Relaxed structures: WSeTe

A second layer was laid on a sheet of WSeTe, in different stackings. The atoms and the in-plane lattice relaxed, and the threefold axis kept the layers from sliding.

A sheet of WSeTe, relaxed in PBE+D3(BJ) (GPAW):
3
Lattice="3.3898 0 0 -1.6949 2.9356 0 0 0 16.5119" pbc="T T F"
Te 1.695 0.979 6.501
W 0 1.957 8.379
Se 1.695 0.979 10.014

A sheet of WSeTe, two layers, parallel, Te over Se, relaxed in PBE+D3(BJ) (GPAW):
6
Lattice="3.3857 0 0 -1.6928 2.9321 0 0 0 23.6763" pbc="T T F"
Te 0 0 6.43
W 1.693 0.977 8.31
Se 0 0 9.944
Te 0 0 13.731
W 1.693 0.977 15.611
Se 0 0 17.247

A sheet of WSeTe, two layers, turned 180°, Te over Se, relaxed in PBE+D3(BJ) (GPAW):
6
Lattice="3.3857 0 0 -1.6928 2.9321 0 0 0 23.6763" pbc="T T F"
Te 0 0 6.448
W 1.693 0.977 8.327
Se 0 0 9.962
Te 0 0 13.713
W 0 1.955 15.594
Se 0 0 17.229

A sheet of WSeTe, two layers, turned 180°, Te over W, relaxed in PBE+D3(BJ) (GPAW):
6
Lattice="3.3854 0 0 -1.6927 2.9319 0 0 0 22.9763" pbc="T T F"
Te 0 0 6.415
W 1.693 0.977 8.293
Se 0 0 9.929
Te 1.693 0.977 13.047
W 0 0 14.927
Se 1.693 0.977 16.562

A sheet of WSeTe, two layers, turned 180°, Te over a hollow, relaxed in PBE+D3(BJ) (GPAW):
6
Lattice="3.3903 0 0 -1.6952 2.9361 0 0 0 22.9763" pbc="T T F"
Te 0 0 6.35
W 1.695 0.979 8.228
Se 0 0 9.859
Te 0 1.957 13.117
W 1.695 0.979 14.992
Se 0 1.957 16.627
